Relaxed structures: C10H8N2S2

Hydrostatic pressure was applied to C10H8N2S2. The atoms and the lattice relaxed at each pressure.

C10H8N2S2 (P21/c), relaxed in HSE06+D3 (VASP):
{"group": "P2_1/c", "cell": {"a": 8.147, "b": 6.516, "c": 9.797, "beta": 112.02}, "sites": [["C", "4e", 0.0961, 0.1464, 0.1824], ["C", "4e", 0.2173, 0.2346, 0.631], ["C", "4e", 0.3821, 0.5371, 0.066], ["C", "4e", 0.4153, 0.1669, 0.5328], ["C", "4e", 0.4642, 0.7058, 0.0338], ["H", "4e", 0.0365, 0.6377, 0.4035], ["H", "4e", 0.0844, 0.217, 0.2792], ["H", "4e", 0.1472, 0.509, 0.7104], ["H", "4e", 0.4361, 0.6389, 0.5583], ["N", "4e", 0.3186, 0.1852, 0.0706], ["S", "4e", 0.2301, 0.531, 0.1493]]}

C10H8N2S2 (P21/c), relaxed in r2SCAN+D3(BJ) (our DFT code):
{"group": "P2_1/c", "cell": {"a": 8.125, "b": 6.492, "c": 9.556, "beta": 112.92}, "sites": [["C", "4e", 0.091, 0.1466, 0.182], ["C", "4e", 0.2134, 0.2345, 0.6308], ["C", "4e", 0.3822, 0.5385, 0.0673], ["C", "4e", 0.4132, 0.1671, 0.5321], ["C", "4e", 0.4664, 0.7072, 0.0358], ["H", "4e", 0.043, 0.6378, 0.4076], ["H", "4e", 0.0796, 0.2178, 0.281], ["H", "4e", 0.1423, 0.5095, 0.7112], ["H", "4e", 0.44, 0.6368, 0.5615], ["N", "4e", 0.3147, 0.185, 0.069], ["S", "4e", 0.2289, 0.5343, 0.1521]]}

C10H8N2S2 (P21/c), relaxed in r2SCAN+D3(BJ)-ATM (our DFT code):
{"group": "P2_1/c", "cell": {"a": 8.127, "b": 6.523, "c": 9.626, "beta": 112.81}, "sites": [["C", "4e", 0.0934, 0.1468, 0.1829], ["C", "4e", 0.2152, 0.2345, 0.6315], ["C", "4e", 0.3824, 0.538, 0.0672], ["C", "4e", 0.4141, 0.1666, 0.5326], ["C", "4e", 0.4658, 0.7062, 0.0352], ["H", "4e", 0.0409, 0.639, 0.4054], ["H", "4e", 0.0831, 0.2167, 0.2819], ["H", "4e", 0.1443, 0.5089, 0.7107], ["H", "4e", 0.4391, 0.6385, 0.5606], ["N", "4e", 0.3165, 0.1858, 0.07], ["S", "4e", 0.2295, 0.5332, 0.1519]]}

C10H8N2S2 (P21/c), at 1 GPa, relaxed in HSE06+D3 (VASP):
{"group": "P2_1/c", "cell": {"a": 8.098, "b": 6.391, "c": 9.368, "beta": 112.76}, "sites": [["C", "4e", 0.0878, 0.1438, 0.1828], ["C", "4e", 0.2113, 0.2359, 0.6314], ["C", "4e", 0.3804, 0.5388, 0.0667], ["C", "4e", 0.4136, 0.1693, 0.5331], ["C", "4e", 0.4639, 0.71, 0.034], ["H", "4e", 0.0464, 0.6363, 0.4084], ["H", "4e", 0.0765, 0.2155, 0.284], ["H", "4e", 0.1384, 0.515, 0.712], ["H", "4e", 0.4349, 0.6318, 0.5588], ["N", "4e", 0.3141, 0.1812, 0.0704], ["S", "4e", 0.2263, 0.5344, 0.1512]]}

C10H8N2S2 (P21/c), at 1 GPa, relaxed in rVV10 (our DFT code):
{"group": "P2_1/c", "cell": {"a": 8.137, "b": 6.361, "c": 9.199, "beta": 113.6}, "sites": [["C", "4e", 0.0819, 0.1412, 0.1815], ["C", "4e", 0.2065, 0.2376, 0.6305], ["C", "4e", 0.38, 0.5408, 0.0675], ["C", "4e", 0.4113, 0.1704, 0.5323], ["C", "4e", 0.4658, 0.7129, 0.0355], ["H", "4e", 0.0534, 0.632, 0.414], ["H", "4e", 0.0698, 0.2147, 0.2844], ["H", "4e", 0.1333, 0.5194, 0.7131], ["H", "4e", 0.4379, 0.627, 0.5613], ["N", "4e", 0.3098, 0.1787, 0.0683], ["S", "4e", 0.2238, 0.5391, 0.1532]]}

C10H8N2S2 (P21/c), at 1 GPa, relaxed in r2SCAN+D3(BJ) (our DFT code):
{"group": "P2_1/c", "cell": {"a": 8.11, "b": 6.373, "c": 9.155, "beta": 113.47}, "sites": [["C", "4e", 0.0844, 0.1423, 0.1816], ["C", "4e", 0.2081, 0.237, 0.6301], ["C", "4e", 0.3805, 0.5397, 0.0677], ["C", "4e", 0.4119, 0.1697, 0.532], ["C", "4e", 0.4657, 0.7111, 0.0362], ["H", "4e", 0.0506, 0.6345, 0.4128], ["H", "4e", 0.0737, 0.2144, 0.2851], ["H", "4e", 0.1354, 0.517, 0.7119], ["H", "4e", 0.4384, 0.6302, 0.5624], ["N", "4e", 0.3111, 0.1804, 0.0679], ["S", "4e", 0.2249, 0.5363, 0.153]]}

C10H8N2S2 (P21/c), at 1 GPa, relaxed in r2SCAN+D3(BJ)-ATM (our DFT code):
{"group": "P2_1/c", "cell": {"a": 8.118, "b": 6.393, "c": 9.191, "beta": 113.35}, "sites": [["C", "4e", 0.0857, 0.1424, 0.1819], ["C", "4e", 0.2091, 0.2371, 0.6304], ["C", "4e", 0.3806, 0.5393, 0.0676], ["C", "4e", 0.4123, 0.1694, 0.5321], ["C", "4e", 0.4654, 0.7104, 0.036], ["H", "4e", 0.0491, 0.6347, 0.412], ["H", "4e", 0.0749, 0.2142, 0.285], ["H", "4e", 0.1366, 0.5164, 0.7118], ["H", "4e", 0.438, 0.6314, 0.5621], ["N", "4e", 0.312, 0.1809, 0.0682], ["S", "4e", 0.2252, 0.5355, 0.1528]]}

C10H8N2S2 (P21/c), at 2 GPa, relaxed in HSE06+D3 (VASP):
{"group": "P2_1/c", "cell": {"a": 8.068, "b": 6.307, "c": 9.086, "beta": 113.2}, "sites": [["C", "4e", 0.0826, 0.1407, 0.1827], ["C", "4e", 0.2072, 0.2378, 0.631], ["C", "4e", 0.3791, 0.5396, 0.0673], ["C", "4e", 0.4122, 0.1713, 0.5327], ["C", "4e", 0.464, 0.7129, 0.0351], ["H", "4e", 0.0522, 0.6322, 0.4125], ["H", "4e", 0.0703, 0.2143, 0.2861], ["H", "4e", 0.134, 0.5198, 0.7143], ["H", "4e", 0.4348, 0.6272, 0.5608], ["N", "4e", 0.3108, 0.1777, 0.069], ["S", "4e", 0.2233, 0.5356, 0.1521]]}

C10H8N2S2 (P21/c), at 2 GPa, relaxed in rVV10 (our DFT code):
{"group": "P2_1/c", "cell": {"a": 8.073, "b": 6.288, "c": 9.05, "beta": 114.24}, "sites": [["C", "4e", 0.0785, 0.1387, 0.1821], ["C", "4e", 0.2041, 0.239, 0.6311], ["C", "4e", 0.3798, 0.5415, 0.0685], ["C", "4e", 0.4106, 0.1719, 0.5325], ["C", "4e", 0.4661, 0.7152, 0.0361], ["H", "4e", 0.0588, 0.6288, 0.4158], ["H", "4e", 0.0671, 0.2133, 0.2867], ["H", "4e", 0.131, 0.5235, 0.7149], ["H", "4e", 0.438, 0.6232, 0.5624], ["N", "4e", 0.3075, 0.176, 0.068], ["S", "4e", 0.2234, 0.5404, 0.1554]]}

C10H8N2S2 (P21/c), at 2 GPa, relaxed in r2SCAN+D3(BJ) (our DFT code):
{"group": "P2_1/c", "cell": {"a": 8.096, "b": 6.286, "c": 8.914, "beta": 113.8}, "sites": [["C", "4e", 0.0806, 0.1396, 0.1822], ["C", "4e", 0.2053, 0.2386, 0.6305], ["C", "4e", 0.3798, 0.5407, 0.0684], ["C", "4e", 0.4111, 0.1716, 0.5321], ["C", "4e", 0.4657, 0.714, 0.0366], ["H", "4e", 0.0547, 0.6308, 0.4157], ["H", "4e", 0.0694, 0.2137, 0.2878], ["H", "4e", 0.1322, 0.5214, 0.7147], ["H", "4e", 0.4379, 0.6254, 0.5634], ["N", "4e", 0.3086, 0.1772, 0.0675], ["S", "4e", 0.2229, 0.5382, 0.1543]]}

C10H8N2S2 (P21/c), at 2 GPa, relaxed in r2SCAN+D3(BJ)-ATM (our DFT code):
{"group": "P2_1/c", "cell": {"a": 8.125, "b": 6.301, "c": 8.902, "beta": 113.5}, "sites": [["C", "4e", 0.0816, 0.1398, 0.1823], ["C", "4e", 0.2058, 0.2385, 0.6304], ["C", "4e", 0.3797, 0.5404, 0.0682], ["C", "4e", 0.4113, 0.1714, 0.532], ["C", "4e", 0.4655, 0.7134, 0.0366], ["H", "4e", 0.053, 0.6318, 0.4151], ["H", "4e", 0.0703, 0.2131, 0.2883], ["H", "4e", 0.1323, 0.5212, 0.7139], ["H", "4e", 0.4377, 0.6263, 0.5635], ["N", "4e", 0.3093, 0.1776, 0.0675], ["S", "4e", 0.2233, 0.5376, 0.1543]]}

C10H8N2S2 (P21/c), at 3 GPa, relaxed in HSE06+D3 (VASP):
{"group": "P2_1/c", "cell": {"a": 8.02, "b": 6.241, "c": 8.947, "beta": 113.78}, "sites": [["C", "4e", 0.0794, 0.1387, 0.1828], ["C", "4e", 0.2048, 0.2389, 0.6312], ["C", "4e", 0.3789, 0.5403, 0.0679], ["C", "4e", 0.4116, 0.1725, 0.5328], ["C", "4e", 0.4641, 0.7149, 0.0352], ["H", "4e", 0.0573, 0.6307, 0.4144], ["H", "4e", 0.0686, 0.2125, 0.2884], ["H", "4e", 0.131, 0.5237, 0.7144], ["H", "4e", 0.4344, 0.6237, 0.5611], ["N", "4e", 0.3089, 0.1755, 0.0689], ["S", "4e", 0.2225, 0.5371, 0.1535]]}

C10H8N2S2 (P21/c), at 3 GPa, relaxed in rVV10 (our DFT code):
{"group": "P2_1/c", "cell": {"a": 8.128, "b": 6.232, "c": 8.763, "beta": 114.17}, "sites": [["C", "4e", 0.0763, 0.1369, 0.1821], ["C", "4e", 0.202, 0.24, 0.6306], ["C", "4e", 0.3783, 0.5422, 0.0678], ["C", "4e", 0.4106, 0.1733, 0.533], ["C", "4e", 0.4643, 0.7173, 0.0348], ["H", "4e", 0.06, 0.6287, 0.4188], ["H", "4e", 0.0651, 0.2116, 0.2903], ["H", "4e", 0.1275, 0.5271, 0.7152], ["H", "4e", 0.435, 0.6199, 0.561], ["N", "4e", 0.3071, 0.1737, 0.0683], ["S", "4e", 0.2199, 0.5419, 0.1539]]}

C10H8N2S2 (P21/c), at 3 GPa, relaxed in r2SCAN+D3(BJ) (our DFT code):
{"group": "P2_1/c", "cell": {"a": 8.094, "b": 6.222, "c": 8.703, "beta": 114.02}, "sites": [["C", "4e", 0.0778, 0.1375, 0.1822], ["C", "4e", 0.2027, 0.2398, 0.63], ["C", "4e", 0.3786, 0.5414, 0.0682], ["C", "4e", 0.4107, 0.1731, 0.5323], ["C", "4e", 0.4648, 0.7162, 0.0361], ["H", "4e", 0.0582, 0.6302, 0.4177], ["H", "4e", 0.0678, 0.2114, 0.2911], ["H", "4e", 0.1286, 0.5257, 0.7143], ["H", "4e", 0.4363, 0.6218, 0.5631], ["N", "4e", 0.3074, 0.1746, 0.0674], ["S", "4e", 0.2207, 0.5395, 0.1541]]}

C10H8N2S2 (P21/c), at 3 GPa, relaxed in r2SCAN+D3(BJ)-ATM (our DFT code):
{"group": "P2_1/c", "cell": {"a": 8.103, "b": 6.238, "c": 8.725, "beta": 113.91}, "sites": [["C", "4e", 0.0786, 0.1375, 0.1823], ["C", "4e", 0.2034, 0.2399, 0.6301], ["C", "4e", 0.3787, 0.5411, 0.0681], ["C", "4e", 0.411, 0.1729, 0.5324], ["C", "4e", 0.4645, 0.7156, 0.036], ["H", "4e", 0.0572, 0.6308, 0.4172], ["H", "4e", 0.0688, 0.2109, 0.2911], ["H", "4e", 0.129, 0.5254, 0.7137], ["H", "4e", 0.4359, 0.6227, 0.5627], ["N", "4e", 0.3082, 0.175, 0.0676], ["S", "4e", 0.2209, 0.5388, 0.1539]]}

C10H8N2S2 (P21/c), at 4 GPa, relaxed in HSE06+D3 (VASP):
{"group": "P2_1/c", "cell": {"a": 8.072, "b": 6.19, "c": 8.633, "beta": 113.51}, "sites": [["C", "4e", 0.078, 0.1351, 0.1842], ["C", "4e", 0.2041, 0.2416, 0.6327], ["C", "4e", 0.3774, 0.5404, 0.0678], ["C", "4e", 0.4125, 0.1743, 0.5343], ["C", "4e", 0.4614, 0.7166, 0.0334], ["H", "4e", 0.0581, 0.6337, 0.415], ["H", "4e", 0.0698, 0.2055, 0.2961], ["H", "4e", 0.1257, 0.5304, 0.712], ["H", "4e", 0.4297, 0.6209, 0.5587], ["N", "4e", 0.3102, 0.1722, 0.0711], ["S", "4e", 0.2197, 0.5368, 0.1539]]}

C10H8N2S2 (P21/c), at 4 GPa, relaxed in rVV10 (our DFT code):
{"group": "P2_1/c", "cell": {"a": 8.18, "b": 6.178, "c": 8.511, "beta": 113.67}, "sites": [["C", "4e", 0.0753, 0.1348, 0.1841], ["C", "4e", 0.2015, 0.2414, 0.6325], ["C", "4e", 0.3779, 0.5426, 0.0686], ["C", "4e", 0.411, 0.1747, 0.534], ["C", "4e", 0.4634, 0.7191, 0.0345], ["H", "4e", 0.0602, 0.6332, 0.4178], ["H", "4e", 0.0666, 0.2066, 0.2978], ["H", "4e", 0.1223, 0.5325, 0.7131], ["H", "4e", 0.4331, 0.617, 0.5609], ["N", "4e", 0.3073, 0.1712, 0.0698], ["S", "4e", 0.2193, 0.5427, 0.1563]]}

C10H8N2S2 (P21/c), at 4 GPa, relaxed in r2SCAN+D3(BJ) (our DFT code):
{"group": "P2_1/c", "cell": {"a": 8.11, "b": 6.168, "c": 8.513, "beta": 113.93}, "sites": [["C", "4e", 0.0764, 0.1348, 0.1835], ["C", "4e", 0.2021, 0.2417, 0.6316], ["C", "4e", 0.3781, 0.5417, 0.0688], ["C", "4e", 0.4111, 0.1747, 0.5332], ["C", "4e", 0.4637, 0.718, 0.0356], ["H", "4e", 0.0599, 0.6327, 0.4177], ["H", "4e", 0.0686, 0.2064, 0.2967], ["H", "4e", 0.1241, 0.5313, 0.7123], ["H", "4e", 0.4342, 0.6188, 0.5626], ["N", "4e", 0.3075, 0.1719, 0.0686], ["S", "4e", 0.2201, 0.5399, 0.156]]}

C10H8N2S2 (P21/c), at 4 GPa, relaxed in r2SCAN+D3(BJ)-ATM (our DFT code):
{"group": "P2_1/c", "cell": {"a": 8.111, "b": 6.177, "c": 8.543, "beta": 113.84}, "sites": [["C", "4e", 0.0767, 0.1352, 0.1832], ["C", "4e", 0.202, 0.2412, 0.6311], ["C", "4e", 0.3783, 0.5417, 0.0687], ["C", "4e", 0.4107, 0.1743, 0.5328], ["C", "4e", 0.4643, 0.7177, 0.0362], ["H", "4e", 0.0595, 0.6327, 0.4172], ["H", "4e", 0.0692, 0.2067, 0.2961], ["H", "4e", 0.1248, 0.5305, 0.7119], ["H", "4e", 0.4352, 0.6194, 0.5635], ["N", "4e", 0.3072, 0.1725, 0.068], ["S", "4e", 0.2202, 0.5399, 0.1556]]}
